Relaxed structures: Ge5Si3

A uniaxial stress strained Ge5Si3 along [100]. Positive strain is tensile. Indices refer to the conventional cell of the ordered crystal (Pmm2). On the cubic axes of the simpler crystal in which Si and Ge aren't told apart, [100] is of the type <110>. The atoms and the rest of the lattice relaxed, so that the only stress is the imposed one.

Ge5Si3 (Pmm2), -1.5% uniaxial strain along [100], relaxed in r2SCAN (VASP):
{"group": "Pmm2", "cell": {"a": 3.885, "b": 7.894, "c": 5.594}, "sites": [["Ge", "1a", 0, 0, 0.2407], ["Ge", "1b", 0, 0.5, 0.2514], ["Ge", "1c", 0.5, 0, 0.501], ["Ge", "2h", 0.5, 0.2541, 0.7519], ["Si", "1d", 0.5, 0.5, 0.5011], ["Si", "2g", 0, 0.2521, 0.001]]}

Ge5Si3 (Pmm2), -1.5% uniaxial strain along [100], relaxed in PBEsol (GPAW):
{"group": "Pmm2", "cell": {"a": 3.895, "b": 7.918, "c": 5.607}, "sites": [["Ge", "1a", 0, 0, 0.2408], ["Ge", "1b", 0, 0.5, 0.2513], ["Ge", "1c", 0.5, 0, 0.5011], ["Ge", "2h", 0.5, 0.254, 0.7517], ["Si", "1d", 0.5, 0.5, 0.5012], ["Si", "2g", 0, 0.2521, 0.0011]]}

Ge5Si3 (Pmm2), -0.75% uniaxial strain along [100], relaxed in r2SCAN (VASP):
{"group": "Pmm2", "cell": {"a": 3.915, "b": 7.894, "c": 5.58}, "sites": [["Ge", "1a", 0, 0, 0.2412], ["Ge", "1b", 0, 0.5, 0.2519], ["Ge", "1c", 0.5, 0, 0.5005], ["Ge", "2h", 0.5, 0.2541, 0.7524], ["Si", "1d", 0.5, 0.5, 0.5006], ["Si", "2g", 0, 0.2521, 0.0005]]}

Ge5Si3 (Pmm2), -0.75% uniaxial strain along [100], relaxed in PBEsol (GPAW):
{"group": "Pmm2", "cell": {"a": 3.925, "b": 7.916, "c": 5.591}, "sites": [["Ge", "1a", 0, 0, 0.2412], ["Ge", "1b", 0, 0.5, 0.2518], ["Ge", "1c", 0.5, 0, 0.5005], ["Ge", "2h", 0.5, 0.254, 0.7523], ["Si", "1d", 0.5, 0.5, 0.5007], ["Si", "2g", 0, 0.2521, 0.0006]]}

Ge5Si3 (Pmm2), +0.75% uniaxial strain along [100], relaxed in r2SCAN (VASP):
{"group": "Pmm2", "cell": {"a": 3.974, "b": 7.89, "c": 5.551}, "sites": [["Ge", "1a", 0, 0, 0.242], ["Ge", "1b", 0, 0.5, 0.2529], ["Ge", "1c", 0.5, 0, 0.4994], ["Ge", "2h", 0.5, 0.2541, 0.7534], ["Si", "1d", 0.5, 0.5, 0.4998], ["Si", "2g", 0, 0.2521, 0.9996]]}

Ge5Si3 (Pmm2), +0.75% uniaxial strain along [100], relaxed in PBEsol (GPAW):
{"group": "Pmm2", "cell": {"a": 3.984, "b": 7.911, "c": 5.559}, "sites": [["Ge", "1a", 0, 0, 0.2422], ["Ge", "1b", 0, 0.5, 0.2529], ["Ge", "1c", 0.5, 0, 0.4994], ["Ge", "2h", 0.5, 0.254, 0.7534], ["Si", "1d", 0.5, 0.5, 0.4997], ["Si", "2g", 0, 0.2522, 0.9996]]}

Ge5Si3 (Pmm2), +1.5% uniaxial strain along [100], relaxed in r2SCAN (VASP):
{"group": "Pmm2", "cell": {"a": 4.004, "b": 7.89, "c": 5.538}, "sites": [["Ge", "1a", 0, 0, 0.2423], ["Ge", "1b", 0, 0.5, 0.2534], ["Ge", "1c", 0.5, 0, 0.4988], ["Ge", "2h", 0.5, 0.2541, 0.7539], ["Si", "1d", 0.5, 0.5, 0.4995], ["Si", "2g", 0, 0.2522, 0.9992]]}

Ge5Si3 (Pmm2), +1.5% uniaxial strain along [100], relaxed in PBEsol (GPAW):
{"group": "Pmm2", "cell": {"a": 4.014, "b": 7.91, "c": 5.543}, "sites": [["Ge", "1a", 0, 0, 0.2426], ["Ge", "1b", 0, 0.5, 0.2534], ["Ge", "1c", 0.5, 0, 0.4988], ["Ge", "2h", 0.5, 0.254, 0.7539], ["Si", "1d", 0.5, 0.5, 0.4992], ["Si", "2g", 0, 0.2522, 0.9991]]}

Ge5Si3 (Pmm2), +1.5% uniaxial strain along [100], other dimensions held, relaxed in r2SCAN (VASP):
{"group": "Pmm2", "cell": {"a": 4.004, "b": 7.893, "c": 5.566}, "sites": [["Ge", "1a", 0, 0, 0.2424], ["Ge", "1b", 0, 0.5, 0.2534], ["Ge", "1c", 0.5, 0, 0.4988], ["Ge", "2h", 0.5, 0.2541, 0.7538], ["Si", "1d", 0.5, 0.5, 0.4995], ["Si", "2g", 0, 0.2522, 0.9992]]}

Ge5Si3 (Pmm2), +1.5% uniaxial strain along [100], other dimensions held, relaxed in PBEsol (GPAW):
{"group": "Pmm2", "cell": {"a": 4.014, "b": 7.914, "c": 5.576}, "sites": [["Ge", "1a", 0, 0, 0.2426], ["Ge", "1b", 0, 0.5, 0.2534], ["Ge", "1c", 0.5, 0, 0.4988], ["Ge", "2h", 0.5, 0.254, 0.7538], ["Si", "1d", 0.5, 0.5, 0.4993], ["Si", "2g", 0, 0.2522, 0.9991]]}
